Relaxed structures: SnSb2O6

Biaxial strain was applied to SnSb2O6 in the (001) plane. Positive strain is tensile. The atoms and the rest of the lattice relaxed, so that the only stress is the imposed one.

SnSb2O6 (C2/c), relaxed in SOGGA11 (VASP):
{"group": "C2/c", "cell": {"a": 17.395, "b": 4.912, "c": 5.623, "beta": 92.32}, "sites": [["O", "8f", 0.073, 0.0759, 0.0835], ["O", "8f", 0.1385, 0.4483, 0.4215], ["O", "8f", 0.22, 0.0642, 0.8528], ["Sb", "8f", 0.1707, 0.2564, 0.1403], ["Sn", "4e", 0, 0.2316, 0.75]]}

SnSb2O6 (C2/c), -0.8% biaxial strain in the (001) plane, relaxed in r2SCAN (VASP):
{"group": "C2/c", "cell": {"a": 17.059, "b": 4.813, "c": 5.547, "beta": 90.79}, "sites": [["O", "8f", 0.0716, 0.0809, 0.0887], ["O", "8f", 0.1396, 0.4311, 0.4504], ["O", "8f", 0.2188, 0.0742, 0.8517], ["Sb", "8f", 0.1697, 0.2544, 0.1553], ["Sn", "4e", 0, 0.2378, 0.75]]}

SnSb2O6 (C2/c), -0.8% biaxial strain in the (001) plane, relaxed in PBEsol (VASP):
{"group": "C2/c", "cell": {"a": 17.038, "b": 4.833, "c": 5.561, "beta": 90.82}, "sites": [["O", "8f", 0.0706, 0.0804, 0.0856], ["O", "8f", 0.1366, 0.4305, 0.4516], ["O", "8f", 0.2189, 0.0736, 0.8523], ["Sb", "8f", 0.1691, 0.255, 0.1559], ["Sn", "4e", 0, 0.2405, 0.75]]}

SnSb2O6 (C2/c), -0.8% biaxial strain in the (001) plane, relaxed in SOGGA11 (VASP):
{"group": "C2/c", "cell": {"a": 17.253, "b": 4.873, "c": 5.64, "beta": 92.1}, "sites": [["O", "8f", 0.0724, 0.0754, 0.0837], ["O", "8f", 0.1381, 0.446, 0.4245], ["O", "8f", 0.2198, 0.0648, 0.8527], ["Sb", "8f", 0.1704, 0.2562, 0.1419], ["Sn", "4e", 0, 0.2363, 0.75]]}

SnSb2O6 (C2/c), -1.6% biaxial strain in the (001) plane, relaxed in r2SCAN (VASP):
{"group": "C2/c", "cell": {"a": 16.922, "b": 4.774, "c": 5.579, "beta": 90.73}, "sites": [["O", "8f", 0.071, 0.0808, 0.5886], ["O", "8f", 0.1394, 0.4298, 0.9509], ["O", "8f", 0.2185, 0.0749, 0.3515], ["Sb", "8f", 0.1695, 0.2548, 0.656], ["Sn", "4e", 0, 0.2413, 0.25]]}

SnSb2O6 (C2/c), -1.6% biaxial strain in the (001) plane, relaxed in PBEsol (VASP):
{"group": "C2/c", "cell": {"a": 16.9, "b": 4.794, "c": 5.595, "beta": 90.75}, "sites": [["O", "8f", 0.07, 0.0804, 0.0856], ["O", "8f", 0.1363, 0.4293, 0.452], ["O", "8f", 0.2186, 0.0741, 0.8523], ["Sb", "8f", 0.1689, 0.2554, 0.1567], ["Sn", "4e", 0, 0.2442, 0.75]]}

SnSb2O6 (C2/c), -1.6% biaxial strain in the (001) plane, relaxed in SOGGA11 (VASP):
{"group": "C2/c", "cell": {"a": 17.113, "b": 4.834, "c": 5.658, "beta": 91.88}, "sites": [["O", "8f", 0.0716, 0.0753, 0.5839], ["O", "8f", 0.1378, 0.443, 0.9278], ["O", "8f", 0.2195, 0.0659, 0.3524], ["Sb", "8f", 0.1701, 0.2562, 0.6434], ["Sn", "4e", 0, 0.2407, 0.25]]}

SnSb2O6 (C2/c), -2.4% biaxial strain in the (001) plane, relaxed in r2SCAN (VASP) (doubtful: two programs disagree under PBEsol):
{"group": "C2/c", "cell": {"a": 16.784, "b": 4.735, "c": 5.614, "beta": 90.7}, "sites": [["O", "8f", 0.0704, 0.0807, 0.5884], ["O", "8f", 0.1392, 0.4286, 0.9511], ["O", "8f", 0.2183, 0.0755, 0.3514], ["Sb", "8f", 0.1693, 0.2553, 0.6566], ["Sn", "4e", 0, 0.2445, 0.25]]}

SnSb2O6 (C2/c), -2.4% biaxial strain in the (001) plane, relaxed in PBEsol (VASP) (doubtful: two programs disagree under PBEsol):
{"group": "C2/c", "cell": {"a": 16.763, "b": 4.755, "c": 5.631, "beta": 90.72}, "sites": [["O", "8f", 0.0693, 0.0806, 0.5855], ["O", "8f", 0.136, 0.428, 0.9523], ["O", "8f", 0.2183, 0.0748, 0.3522], ["Sb", "8f", 0.1687, 0.2559, 0.6574], ["Sn", "4e", 0, 0.2474, 0.25]]}

SnSb2O6 (C2/c), -2.4% biaxial strain in the (001) plane, relaxed in SOGGA11 (VASP):
{"group": "C2/c", "cell": {"a": 16.973, "b": 4.794, "c": 5.682, "beta": 91.72}, "sites": [["O", "8f", 0.0709, 0.0751, 0.084], ["O", "8f", 0.1375, 0.4412, 0.4298], ["O", "8f", 0.2192, 0.0664, 0.8525], ["Sb", "8f", 0.1698, 0.2563, 0.1447], ["Sn", "4e", 0, 0.2446, 0.75]]}

SnSb2O6 (C2/c), -2.4% biaxial strain in the (001) plane, other dimensions held, relaxed in r2SCAN (VASP):
{"group": "C2/c", "cell": {"a": 16.785, "b": 4.735, "c": 5.515, "beta": 90.8}, "sites": [["O", "8f", 0.0701, 0.0799, 0.0873], ["O", "8f", 0.1394, 0.4243, 0.4578], ["O", "8f", 0.2181, 0.0783, 0.8493], ["Sb", "8f", 0.169, 0.2532, 0.158], ["Sn", "4e", 0, 0.248, 0.75]]}

SnSb2O6 (C2/c), -2.4% biaxial strain in the (001) plane, other dimensions held, relaxed in PBEsol (VASP):
{"group": "C2/c", "cell": {"a": 16.763, "b": 4.755, "c": 5.527, "beta": 90.84}, "sites": [["O", "8f", 0.069, 0.08, 0.5847], ["O", "8f", 0.1364, 0.4224, 0.9605], ["O", "8f", 0.2181, 0.0787, 0.3495], ["Sb", "8f", 0.1685, 0.2538, 0.659], ["Sn", "4e", 0, 0.2512, 0.25]]}

SnSb2O6 (C2/c), -2.4% biaxial strain in the (001) plane, other dimensions held, relaxed in SOGGA11 (VASP):
{"group": "C2/c", "cell": {"a": 16.975, "b": 4.794, "c": 5.622, "beta": 92.28}, "sites": [["O", "8f", 0.0708, 0.0739, 0.5825], ["O", "8f", 0.1378, 0.4373, 0.9332], ["O", "8f", 0.2189, 0.0695, 0.3499], ["Sb", "8f", 0.1697, 0.2551, 0.6449], ["Sn", "4e", 0, 0.2469, 0.25]]}
